Orthorhombic LaLuAg2Cu2Zn6 from first principles

This crystal was modelled from LaAgCuZn3 (P-6m2) by replacing 50% of the La by Lu in an ordered pattern.

Structure relaxed by r2SCAN in a DFT program. Relaxed separately: the hybrid HSE06, PBEsol and the machine-learned potential PET-MAD-S 1.6.

Computing times, on virtual CPUs of a shared AMD EPYC server
Method | k-points | One run
r2SCAN | 7×7×7 | 3.5 min on 1 CPU
PBEsol | 7×7×7 | 2.1 min on 1 CPU
r2SCAN+D4 | 7×7×7 | 2.6 min on 1 CPU
HSE06 | 7×7×7 | 1.8 min on 16 CPUs
PET-MAD-S 1.6 | n/a | under 1 s on 1 CPU
One run is the wall time to compute the 12-atom cell from scratch, at fixed geometry with those k-points, plus any analysis of its bands, orbitals and charges, which differs between methods.

HSE06 tends to make a metal's bands too wide and its moments too large, so a GGA is often nearer to measurement. The density of states is a broadened average over interpolated bands, and can be 20% or more from the value at the Fermi level itself.

Property | r2SCAN | HSE06 | PBEsol | PET-MAD-S 1.6
Formation energy (eV/atom) | −0.263 | −0.269 | −0.254 | −0.277
Volume per atom (Å³) | 17.22 | 17.85 | 16.83 | 17.04
Bulk modulus (GPa) | n/a | n/a | 99 | 88
Density of states within 0.4 eV of E_F (states/eV per atom) | 0.45 | 0.40 | 0.46 | n/a
Shear modulus (GPa) | n/a | n/a | 41 | 37
Debye temperature from elasticity (K) | n/a | n/a | 284 | 271

It has no band gap in r2SCAN. It has none in HSE06 either.

At 0 K, r2SCAN finds no imaginary vibration at the zone centre. Its r2SCAN energy of mixing from LaAgCuZn3 and LuAgCuZn3 in the P-6m2 structure is +8 meV/atom.

The crystal is orthorhombic (Imm2). Its primitive cell in extended XYZ format, in Å:
12
Lattice="5.2245 0 0 2.6123 4.5938 4.3056 -2.6123 -4.5938 4.3056" pbc="T T T"
Cu 2.612 -1.642 4.306
Cu 5.225 3.137 4.306
Zn 3.882 -2.279 6.446
Zn 3.882 -2.279 2.165
Zn 1.343 -2.279 6.446
Zn 1.343 -2.279 2.165
Zn 2.612 -0.045 6.449
Zn 2.612 -0.045 2.162
Ag 0 -3.15 4.306
Ag 2.612 1.665 4.306
Lu 2.612 -4.58 4.306
La 0 -0.004 4.306